Relaxed structures: Mn3Ge

A uniaxial stress strained Mn3Ge along [001]. Positive strain is tensile. The atoms and the rest of the lattice relaxed, so that the only stress is the imposed one.

Mn3Ge (Pm-3m), spin-polarized, relaxed in PBEsol (VASP):
{"group": "Pm-3m", "cell": {"a": 3.593}, "sites": [["Ge", "1a", 0, 0, 0], ["Mn", "3c", 0, 0.5, 0.5]]}

Mn3Ge (Pm-3m), spin-polarized, relaxed in WC (GPAW):
{"group": "Pm-3m", "cell": {"a": 3.609}, "sites": [["Ge", "1a", 0, 0, 0], ["Mn", "3c", 0, 0.5, 0.5]]}

Mn3Ge (Pm-3m), -3% uniaxial strain along [001], spin-polarized, relaxed in PBEsol (VASP):
{"group": "P4/mmm", "cell": {"a": 3.646, "c": 3.485}, "sites": [["Ge", "1a", 0, 0, 0], ["Mn", "1c", 0.5, 0.5, 0], ["Mn", "2e", 0, 0.5, 0.5]]}

Mn3Ge (Pm-3m), -3% uniaxial strain along [001], spin-polarized, relaxed in WC (GPAW):
{"group": "P4/mmm", "cell": {"a": 3.66, "c": 3.5}, "sites": [["Ge", "1a", 0, 0, 0], ["Mn", "1c", 0.5, 0.5, 0], ["Mn", "2e", 0, 0.5, 0.5]]}

Mn3Ge (Pm-3m), -3% uniaxial strain along [001], spin-polarized, relaxed in r2SCAN (GPAW) (doubtful):
{"group": "P4/mmm", "cell": {"a": 3.817, "c": 3.671}, "sites": [["Ge", "1a", 0, 0, 0], ["Mn", "1c", 0.5, 0.5, 0], ["Mn", "2e", 0, 0.5, 0.5]]}

Mn3Ge (Pm-3m), -1.5% uniaxial strain along [001], spin-polarized, relaxed in PBEsol (VASP):
{"group": "P4/mmm", "cell": {"a": 3.618, "c": 3.539}, "sites": [["Ge", "1a", 0, 0, 0], ["Mn", "1c", 0.5, 0.5, 0], ["Mn", "2e", 0, 0.5, 0.5]]}

Mn3Ge (Pm-3m), -1.5% uniaxial strain along [001], spin-polarized, relaxed in WC (GPAW):
{"group": "P4/mmm", "cell": {"a": 3.633, "c": 3.555}, "sites": [["Ge", "1a", 0, 0, 0], ["Mn", "1c", 0.5, 0.5, 0], ["Mn", "2e", 0, 0.5, 0.5]]}

Mn3Ge (Pm-3m), -1.5% uniaxial strain along [001], spin-polarized, relaxed in r2SCAN (GPAW) (doubtful):
{"group": "P4/mmm", "cell": {"a": 3.8, "c": 3.728}, "sites": [["Ge", "1a", 0, 0, 0], ["Mn", "1c", 0.5, 0.5, 0], ["Mn", "2e", 0, 0.5, 0.5]]}

Mn3Ge (Pm-3m), +1.5% uniaxial strain along [001], spin-polarized, relaxed in PBEsol (VASP):
{"group": "P4/mmm", "cell": {"a": 3.57, "c": 3.647}, "sites": [["Ge", "1a", 0, 0, 0], ["Mn", "1c", 0.5, 0.5, 0], ["Mn", "2e", 0, 0.5, 0.5]]}

Mn3Ge (Pm-3m), +1.5% uniaxial strain along [001], spin-polarized, relaxed in WC (GPAW):
{"group": "P4/mmm", "cell": {"a": 3.586, "c": 3.663}, "sites": [["Ge", "1a", 0, 0, 0], ["Mn", "1c", 0.5, 0.5, 0], ["Mn", "2e", 0, 0.5, 0.5]]}

Mn3Ge (Pm-3m), +1.5% uniaxial strain along [001], spin-polarized, relaxed in r2SCAN (GPAW) (doubtful):
{"group": "P4/mmm", "cell": {"a": 3.768, "c": 3.842}, "sites": [["Ge", "1a", 0, 0, 0], ["Mn", "1c", 0.5, 0.5, 0], ["Mn", "2e", 0, 0.5, 0.5]]}

Mn3Ge (Pm-3m), +3% uniaxial strain along [001], spin-polarized, relaxed in PBEsol (VASP):
{"group": "P4/mmm", "cell": {"a": 3.549, "c": 3.701}, "sites": [["Ge", "1a", 0, 0, 0], ["Mn", "1c", 0.5, 0.5, 0], ["Mn", "2e", 0, 0.5, 0.5]]}

Mn3Ge (Pm-3m), +3% uniaxial strain along [001], spin-polarized, relaxed in WC (GPAW):
{"group": "P4/mmm", "cell": {"a": 3.566, "c": 3.717}, "sites": [["Ge", "1a", 0, 0, 0], ["Mn", "1c", 0.5, 0.5, 0], ["Mn", "2e", 0, 0.5, 0.5]]}

Mn3Ge (Pm-3m), +3% uniaxial strain along [001], spin-polarized, relaxed in r2SCAN (GPAW) (doubtful):
{"group": "P4/mmm", "cell": {"a": 3.753, "c": 3.898}, "sites": [["Ge", "1a", 0, 0, 0], ["Mn", "1c", 0.5, 0.5, 0], ["Mn", "2e", 0, 0.5, 0.5]]}

Mn3Ge (Pm-3m), +3% uniaxial strain along [001], other dimensions held, spin-polarized, relaxed in PBEsol (VASP):
{"group": "P4/mmm", "cell": {"a": 3.593, "c": 3.701}, "sites": [["Ge", "1a", 0, 0, 0], ["Mn", "1c", 0.5, 0.5, 0], ["Mn", "2e", 0, 0.5, 0.5]]}

Mn3Ge (Pm-3m), +3% uniaxial strain along [001], other dimensions held, spin-polarized, relaxed in WC (GPAW):
{"group": "P4/mmm", "cell": {"a": 3.609, "c": 3.717}, "sites": [["Ge", "1a", 0, 0, 0], ["Mn", "1c", 0.5, 0.5, 0], ["Mn", "2e", 0, 0.5, 0.5]]}

Mn3Ge (Pm-3m), +3% uniaxial strain along [001], other dimensions held, spin-polarized, relaxed in r2SCAN (GPAW) (doubtful):
{"group": "P4/mmm", "cell": {"a": 3.785, "c": 3.898}, "sites": [["Ge", "1a", 0, 0, 0], ["Mn", "1c", 0.5, 0.5, 0], ["Mn", "2e", 0, 0.5, 0.5]]}
